Magnetic moments of Hf3CoAu5 (R-3)

The starting structure is that of Y3MnAu5 (R-3), with Mn replaced by Co, and Y replaced by Hf.

VASP relaxed the atoms and the lattice in PBE, with PBE PAW potentials (Co, Hf_pv, Au), a 520 eV cutoff, Gaussian smearing of 0.1 eV and 4×4×4 k-points along the computed cell's own vectors. The spins are collinear and spin–orbit coupling is left out, so no moment has an orbital part. An atom's moment is the part within a sphere round it, so the atoms' moments needn't add up to the cell's. In a test, such moments on V to Ni lay typically 0.2 to 0.4 μB from measured ordered moments. In a test, a search of spin orders like the one below ended with antiparallel spins for three in four known antiferromagnets, and with parallel ones for seven in eight ferromagnets.

Computing times, on virtual CPUs of a shared Intel Xeon server
Method | k-points | Work | Runs | Total CPU time
PBE (VASP) | 4×4×4 | 1 cell of 18 atoms, relaxed | 5 | 1.8 h
A total includes any relaxation, mostly from another method's geometry, and further runs for band edges, spin states, other properties or references, whose cells and meshes can differ.

The PBE formation energy is against the pure elements, each relaxed by the same method, and has no fitted corrections. In a test on known compounds, such values lay typically 0.05 eV per atom from measured enthalpies, and over 0.18 in one case of ten. It doesn't show whether the crystal is stable against other compounds.

Net spin moment of the 18-atom cell: PBE gives 2.89 μB
Formation energy: PBE gives −0.409 eV/atom
Volume: PBE gives 18.22 Å³ per atom

In PBE the state given has parallel spins, and no gap or one of under 0.1 eV. Its spins started with sizes of 2.5 μB on Co. The crystal was first relaxed from a start with parallel spins, and one other pattern of signs was then tried at that geometry. The first state is the one given. The other had antiparallel spins that cancel, and lay 10 meV per atom of Co above it. An order that wasn't tried may lie lower. The relaxation kept the symmetry of the atoms and their starting spins. Any distortions of under 0.02 Å were then averaged out.

The crystal is trigonal (R-3). Its 18-atom cell in fractional coordinates:
a, b, c = 7.409, 7.409, 7.409 Å; α, β, γ = 66.52°, 66.52°, 66.52°
Co 0.6636 0.6636 0.6636
Co 0.3364 0.3364 0.3364
Hf 0.9312 0.2723 0.5882
Hf 0.5882 0.9312 0.2723
Hf 0.2723 0.5882 0.9312
Hf 0.0688 0.7277 0.4118
Hf 0.4118 0.0688 0.7277
Hf 0.7277 0.4118 0.0688
Au 0 0 0
Au 0.5 0.5 0.5
Au 0.8253 0.8253 0.8253
Au 0.1747 0.1747 0.1747
Au 0.9076 0.5807 0.2383
Au 0.2383 0.9076 0.5807
Au 0.5807 0.2383 0.9076
Au 0.0924 0.4193 0.7617
Au 0.7617 0.0924 0.4193
Au 0.4193 0.7617 0.0924

Spin moments in μB, in the same order of atoms:
PBE: 1.46 1.46 −0.02 −0.02 −0.02 −0.02 −0.02 −0.02 0.02 0.01 0.02 0.02 0.01 0.01 0.01 0.01 0.01 0.01